Relaxed structures: Ta2NbW3Mo6

Films of Ta2NbW3Mo6 with (001) faces were cut to different thicknesses. Each has the bulk's composition, and bare surfaces. Indices refer to the conventional cell of the ordered crystal (Immm). On the cubic axes of the simpler crystal in which Nb and Ta aren't told apart, (001) is of the type {110}. The in-plane lattice was held at the bulk's, and all atoms relaxed.

Ta2NbW3Mo6 (Immm), relaxed in PBEsol:
{"group": "Immm", "cell": {"a": 4.481, "b": 6.33, "c": 13.428}, "sites": [["Mo", "4h", 0, 0.2507, 0.5], ["Mo", "8l", 0, 0.2497, 0.1664], ["Nb", "2a", 0, 0, 0], ["Ta", "4i", 0, 0, 0.3335], ["W", "2d", 0, 0.5, 0], ["W", "4j", 0, 0.5, 0.3327]]}

The (001) surface of Ta2NbW3Mo6 (Immm), 6.7 Å film, relaxed in r2SCAN:
12
Lattice="6.3699 0 0 0 4.5084 0 0 0 17.4939" pbc="T T F"
Ta 0 0 6.512
Mo 1.616 2.254 6.545
Mo 4.754 2.254 6.545
W 3.185 0 6.623
Mo 1.58 0 8.747
Mo 4.789 0 8.747
W 0 2.254 8.747
Nb 3.185 2.254 8.747
W 3.185 0 10.871
Mo 1.616 2.254 10.949
Mo 4.754 2.254 10.949
Ta 0 0 10.982

The (001) surface of Ta2NbW3Mo6 (Immm), 6.7 Å film, relaxed in PBEsol:
12
Lattice="6.3295 0 0 0 4.4811 0 0 0 17.4939" pbc="T T F"
Ta 0 0 6.524
W 3.165 0 6.631
Mo 1.604 2.241 6.569
Mo 4.726 2.241 6.569
Mo 1.571 0 8.747
Mo 4.758 0 8.747
W 0 2.241 8.747
Nb 3.165 2.241 8.747
W 3.165 0 10.863
Mo 1.604 2.241 10.925
Mo 4.726 2.241 10.925
Ta 0 0 10.97

The (001) surface of Ta2NbW3Mo6 (Immm), 13.4 Å film, relaxed in r2SCAN:
24
Lattice="6.3699 0 0 0 4.5084 0 0 0 24.2079" pbc="T T F"
Ta 0 0 6.509
Mo 1.613 2.254 6.532
Mo 4.757 2.254 6.532
W 3.185 0 6.621
Mo 1.589 0 8.72
Mo 4.78 0 8.72
W 0 2.254 8.701
Nb 3.185 2.254 8.74
Ta 0 0 10.979
W 3.185 0 11.006
Mo 1.594 2.254 10.975
Mo 4.776 2.254 10.975
Mo 1.591 0 13.233
Mo 4.779 0 13.233
W 0 2.254 13.202
Ta 3.185 2.254 13.229
Nb 0 0 15.467
W 3.185 0 15.507
Mo 1.595 2.254 15.488
Mo 4.774 2.254 15.488
W 0 2.254 17.587
Mo 1.572 0 17.676
Mo 4.798 0 17.676
Ta 3.185 2.254 17.699

The (001) surface of Ta2NbW3Mo6 (Immm), 13.4 Å film, relaxed in PBEsol:
24
Lattice="6.3295 0 0 0 4.4811 0 0 0 24.2079" pbc="T T F"
Ta 0 0 6.541
W 3.165 0 6.65
Mo 1.603 2.241 6.57
Mo 4.727 2.241 6.57
Mo 1.579 0 8.741
Mo 4.75 0 8.741
W 0 2.241 8.722
Nb 3.165 2.241 8.758
Ta 0 0 10.984
W 3.165 0 11.007
Mo 1.584 2.241 10.98
Mo 4.745 2.241 10.98
Mo 1.581 0 13.228
Mo 4.749 0 13.228
W 0 2.241 13.201
Ta 3.165 2.241 13.224
Nb 0 0 15.45
W 3.165 0 15.486
Mo 1.586 2.241 15.467
Mo 4.744 2.241 15.467
Mo 1.562 0 17.638
Mo 4.767 0 17.638
W 0 2.241 17.558
Ta 3.165 2.241 17.667

The (001) surface of Ta2NbW3Mo6 (Immm), 20.1 Å film, relaxed in r2SCAN:
36
Lattice="6.3699 0 0 0 4.5084 0 0 0 30.9219" pbc="T T F"
Ta 0 0 6.485
Mo 1.614 2.254 6.505
Mo 4.756 2.254 6.505
W 3.185 0 6.599
Mo 1.589 0 8.698
Mo 4.781 0 8.698
W 0 2.254 8.679
Nb 3.185 2.254 8.718
Mo 1.594 2.254 10.95
Mo 4.776 2.254 10.95
Ta 0 0 10.956
W 3.185 0 10.982
Mo 1.591 0 13.208
Mo 4.779 0 13.208
W 0 2.254 13.195
Ta 3.185 2.254 13.21
Nb 0 0 15.461
W 3.185 0 15.461
Mo 1.586 2.254 15.461
Mo 4.784 2.254 15.461
Mo 1.591 0 17.714
Mo 4.779 0 17.714
W 0 2.254 17.727
Ta 3.185 2.254 17.712
W 3.185 0 19.94
Ta 0 0 19.966
Mo 1.594 2.254 19.972
Mo 4.776 2.254 19.972
Mo 1.589 0 22.224
Mo 4.781 0 22.224
W 0 2.254 22.243
Nb 3.185 2.254 22.204
W 3.185 0 24.323
Ta 0 0 24.437
Mo 1.614 2.254 24.417
Mo 4.756 2.254 24.417

The (001) surface of Ta2NbW3Mo6 (Immm), 20.1 Å film, relaxed in PBEsol:
36
Lattice="6.3295 0 0 0 4.4811 0 0 0 30.9219" pbc="T T F"
Ta 0 0 6.541
Mo 1.605 2.241 6.566
Mo 4.725 2.241 6.566
W 3.165 0 6.651
Mo 1.579 0 8.741
Mo 4.75 0 8.741
W 0 2.241 8.722
Nb 3.165 2.241 8.758
Ta 0 0 10.983
W 3.165 0 11.005
Mo 1.584 2.241 10.977
Mo 4.746 2.241 10.977
Mo 1.581 0 13.223
Mo 4.748 0 13.223
W 0 2.241 13.211
Ta 3.165 2.241 13.223
Nb 0 0 15.461
W 3.165 0 15.461
Mo 1.575 2.241 15.461
Mo 4.754 2.241 15.461
Mo 1.581 0 17.699
Mo 4.748 0 17.699
W 0 2.241 17.71
Ta 3.165 2.241 17.699
Ta 0 0 19.939
W 3.165 0 19.917
Mo 1.584 2.241 19.945
Mo 4.746 2.241 19.945
Mo 1.579 0 22.18
Mo 4.75 0 22.18
W 0 2.241 22.2
Nb 3.165 2.241 22.164
W 3.165 0 24.271
Ta 0 0 24.38
Mo 1.605 2.241 24.356
Mo 4.725 2.241 24.356
